Computed properties of Ca3ZnAl3Ga2 (P-62m)

This crystal was derived from Ca3ZnAl3Sn2 (P-62m) by replacing Sn by Ga.

Method
Structure relaxed by r2SCAN in our DFT code. Relaxed separately: PBEsol (our DFT code) and the machine-learned potential SevenNet-0.

Computing times, on virtual CPUs of a shared AMD EPYC server
Method | k-points | One run
r2SCAN (our DFT code) | 5×5×7 | 27 s on 1 CPU
PBEsol (our DFT code) | 5×5×7 | 25 s on 1 CPU
r2SCAN+D3(BJ) (VASP) | 5×5×7 | not given
TM (VASP) | 5×5×7 | not given
HSEsol (our DFT code) | 5×5×7 | 59 s on 4 CPUs
HSE06 (our DFT code) | 5×5×7 | 59 s on 4 CPUs
SevenNet-0 | n/a | under 1 s on 1 CPU
One run is the wall time to compute the 9-atom cell from scratch, at fixed geometry with those k-points, plus any analysis of its bands, orbitals and charges, which differs between methods.

The resistivity is only the part that phonons cause in a perfect, ordered crystal, by the Boltzmann equation with harmonic phonons and no thermal expansion. In tests, half of 74 compounds measured 1.1 to 2 times r2SCAN's value, or 1.2 to 2.1 times PBEsol's, in part from their defects. A quarter measured more, carbides often several times as much, and a few about a third less than was computed. The mean over directions is the inverse of the mean conductivity, and is near a polycrystal's value.

Structure
The crystal is hexagonal (P-62m). Its primitive cell in fractional coordinates:
a, b, c = 7.145, 7.145, 4.315 Å; α, β, γ = 90°, 90°, 120°
Al 0.7619 0 0.5
Al 0.2381 0.2381 0.5
Al 0 0.7619 0.5
Ca 0.4193 0 0
Ca 0.5807 0.5807 0
Ca 0 0.4193 0
Zn 0 0 0
Ga 0.3333 0.6667 0.5
Ga 0.6667 0.3333 0.5

Stability
At 0 K, r2SCAN finds no imaginary vibration in a supercell of 108 atoms.

Properties
Property | Method and value
Formation energy (eV/atom) | r2SCAN gives −0.412, PBEsol gives −0.386, SevenNet-0 gives −0.399
Volume per atom (Å³) | r2SCAN gives 21.19, PBEsol gives 20.73, SevenNet-0 gives 21.49
Resistivity from phonons at 300 K (mean over directions), in μΩ cm | r2SCAN gives 38.7, PBEsol gives 35.3
Bulk modulus (GPa) | PBEsol gives 56, SevenNet-0 gives 49

It has no band gap in r2SCAN. It has none in HSEsol or HSE06 either.